Relaxed structures: CdSe2

In CdSe2, a fraction x of the Cd atoms was replaced by Zn. Every composition used one cell of 12 atoms with 4 of these sites, and the atoms and the lattice relaxed.

CdSe2 (Pa-3), relaxed in PBEsol (VASP):
{"group": "Pa-3", "cell": {"a": 6.612}, "sites": [["Cd", "4a", 0, 0, 0], ["Se", "8c", 0.1039, 0.6039, 0.8961]]}

CdSe2 (Pa-3), relaxed in LDA (CP2K):
{"group": "Pa-3", "cell": {"a": 6.564}, "sites": [["Cd", "4a", 0, 0, 0], ["Se", "8c", 0.1046, 0.6046, 0.8954]]}

ZnCd3Se8 (R-3), relaxed in LDA (CP2K):
{"group": "R-3", "cell": {"a": 9.216, "c": 11.031}, "sites": [["Cd", "9d", 0, 0.5, 0.5], ["Se", "6c", 0, 0, 0.1071], ["Se", "18f", 0.0304, 0.2542, 0.3775], ["Zn", "3b", 0, 0, 0.5]]}

ZnCdSe4 (P21/c), relaxed in LDA (CP2K):
{"group": "P2_1/c", "cell": {"a": 6.369, "b": 6.383, "c": 6.38, "beta": 91.03}, "sites": [["Cd", "2a", 0, 0, 0], ["Se", "4e", 0.1243, 0.0957, 0.6028], ["Se", "4e", 0.4088, 0.618, 0.6124], ["Zn", "2d", 0.5, 0, 0.5]]}

Zn3CdSe8 (R-3), relaxed in LDA (CP2K):
{"group": "R-3", "cell": {"a": 8.876, "c": 10.938}, "sites": [["Cd", "3a", 0, 0, 0], ["Se", "6c", 0, 0, 0.3905], ["Se", "18f", 0.0183, 0.2694, 0.8629], ["Zn", "9e", 0, 0.5, 0]]}

ZnSe2 (Pa-3), relaxed in PBEsol (VASP):
{"group": "Pa-3", "cell": {"a": 6.243}, "sites": [["Se", "8c", 0.11, 0.61, 0.89], ["Zn", "4a", 0, 0, 0]]}

ZnSe2 (Pa-3), relaxed in LDA (CP2K):
{"group": "Pa-3", "cell": {"a": 6.201}, "sites": [["Se", "8c", 0.1107, 0.6107, 0.8893], ["Zn", "4a", 0, 0, 0]]}
